Crystal record: Cd2Zn2Se3Te (Pm)

The starting structure is that of CdSe (P6_3mc), with 1/4 of the Se replaced by Te and 1/2 of the Cd replaced by Zn in one ordered arrangement.

PBEsol: plane-wave DFT (GPAW), gave the structure
HSE06: hybrid DFT (VASP), at the PBEsol geometry
PBE+U: plane-wave DFT (VASP; U = 5 eV on Zn d), at the PBEsol geometry
PET-OMAD-S: machine-learned potential, relaxed for itself

Computing times, on virtual CPUs of a shared server
Method | k-points | One run
PBEsol (GPAW) | 4×6×4 | 4.4 min on 2 CPUs
PBE+U (VASP) | 4×6×4 | not given
r2SCAN (VASP) | 4×6×4 | not given
HSE06 (VASP) | 2×4×2 | not given
PET-OMAD-S | n/a | under 1 s on 1 CPU
One run is the wall time to compute the 8-atom cell from scratch, at fixed geometry with those k-points, plus any analysis of its bands, orbitals and charges, which differs between methods.

Spin-orbit coupling is left out of the properties listed below, though the crystal holds Te.

The crystal is monoclinic (Pm). Its primitive cell in extended XYZ format, in Å:
8
Lattice="6.9188 0 -0.0008 0 4.2065 0 -0.0009 0 7.2716" pbc="T T T"
Zn 6.886 0 4.743
Zn 6.869 2.103 1.304
Se 4.449 0 4.805
Se 0.74 0 2.406
Se 4.423 2.103 1.264
Cd 3.571 2.103 6.07
Cd 3.377 0 2.421
Te 0.794 2.103 6.069

At 0 K, PET-OMAD-S finds no imaginary vibration in a supercell of 32 atoms.

Property | Method and value
Band gap (eV) | PBEsol gives 0.68, HSE06 gives 1.77, PBE+U gives 0.91
Formation energy (eV/atom) | PBEsol gives −0.538, PET-OMAD-S gives −0.541
Volume per atom (Å³) | PBEsol gives 26.45, PET-OMAD-S gives 26.59
Bulk modulus (GPa) | PET-OMAD-S gives 52
Harmonic-mean electron mass (m_e) | PBEsol gives 0.072, PBE+U gives 0.090
Harmonic-mean hole mass (m_e) | PBEsol gives 0.19, PBE+U gives 0.23

In PBEsol the gap is direct; the valence edge is mainly Te p and Se p; the conduction edge is mainly Zn s, Se s and Cd s. Local-orbital vdW-DF in the program SIESTA disagrees on the volume per atom, giving 30.16 Å³.